Relaxed structures: Hf3TiN4

One point defect at a time was put into Hf3TiN4: N vacancy (next to 4 Hf and 2 Ti); Ti vacancy; H interstitial. The perfect cell has 32 atoms. Its lattice was held, and the atoms relaxed.

A neutral N vacancy (next to 4 Hf and 2 Ti) in Hf3TiN4 (Pm-3m), 32-atom cell, relaxed in r2SCAN (VASP):
{"group": "I4/mmm", "cell": {"a": 8.919, "c": 8.919}, "sites": [["Hf", "8f", 0.25, 0.25, 0.25], ["Hf", "8i", 0, 0.2497, 0], ["Hf", "8j", 0, 0.2503, 0.5], ["N", "2a", 0, 0, 0], ["N", "4c", 0, 0.5, 0], ["N", "8h", 0.2482, 0.2482, 0], ["N", "16n", 0, 0.252, 0.2483], ["Ti", "4d", 0, 0.5, 0.25], ["Ti", "4e", 0, 0, 0.2528]]}

A neutral H interstitial in Hf3TiN4 (Pm-3m), 32-atom cell, relaxed in r2SCAN (VASP):
{"group": "R3m", "cell": {"a": 12.614, "c": 7.724}, "sites": [["H", "3a", 0, 0, 0.2639], ["Hf", "9b", 0.0817, 0.1634, 0.1687], ["Hf", "9b", 0.1668, 0.0834, 0.8317], ["Hf", "18c", 0.0824, 0.4152, 0.167], ["N", "3a", 0, 0, 0.9864], ["N", "9b", 0.0018, 0.5009, 0.9997], ["N", "9b", 0.0831, 0.1661, 0.6641], ["N", "9b", 0.1816, 0.0908, 0.3348], ["N", "18c", 0.0853, 0.4182, 0.668], ["Ti", "3a", 0, 0, 0.4967], ["Ti", "9b", 0.0024, 0.5012, 0.4987]]}

A neutral H interstitial in Hf3TiN4 (Pm-3m), 32-atom cell, relaxed in PBE (Quantum ESPRESSO):
{"group": "R3m", "cell": {"a": 12.689, "c": 7.77}, "sites": [["H", "3a", 0, 0, 0.2663], ["Hf", "9b", 0.0819, 0.1637, 0.1685], ["Hf", "9b", 0.1668, 0.0834, 0.8317], ["Hf", "18c", 0.0824, 0.4152, 0.1669], ["N", "3a", 0, 0, 0.9875], ["N", "9b", 0.0017, 0.5009, 0.9996], ["N", "9b", 0.083, 0.1659, 0.6639], ["N", "9b", 0.1815, 0.0907, 0.3339], ["N", "18c", 0.0852, 0.4181, 0.6679], ["Ti", "3a", 0, 0, 0.4988], ["Ti", "9b", 0.0026, 0.5013, 0.4985]]}
